Trigonal Sr2In2SnPb from first principles

This crystal was derived from Sr2In2GaPb (P3m1; itself made from SrHgPb by substitution) by replacing Ga by Sn.

How was it computed?
Structure relaxed by PBE in the program GPAW.

Computing times, on virtual CPUs of a shared server
Method | k-points | One run
PBE (GPAW) | 8×8×4 | 2.5 min on 2 CPUs
r2SCAN (VASP) | 8×8×4 | not given
One run is the wall time to compute the 6-atom cell from scratch, at fixed geometry with those k-points, plus any analysis of its bands, orbitals and charges, which differs between methods.

The density of states is a broadened average over interpolated bands, and can be 20% or more from the value at the Fermi level itself.

What does the calculation predict?
Property | PBE
Formation energy (eV/atom) | −0.437
Volume per atom (Å³) | 33.65
Density of states at E_F (states/eV per atom) | 0.30

It has no band gap in PBE. The machine-learned potential PET-OMat-S has no result, as it relaxes the parent to another structure.

Where are the atoms?
The crystal is trigonal (P3m1). Its primitive cell in extended XYZ format, in Å:
6
Lattice="2.4341 4.216 0 -4.8682 0 0 0 0 9.8381" pbc="T T T"
Sn 0 2.811 3.706
Sr 0 0 1.716
Sr 0 0 6.585
In 0 2.811 9.605
In -2.434 1.405 4.622
Pb -2.434 1.405 8.593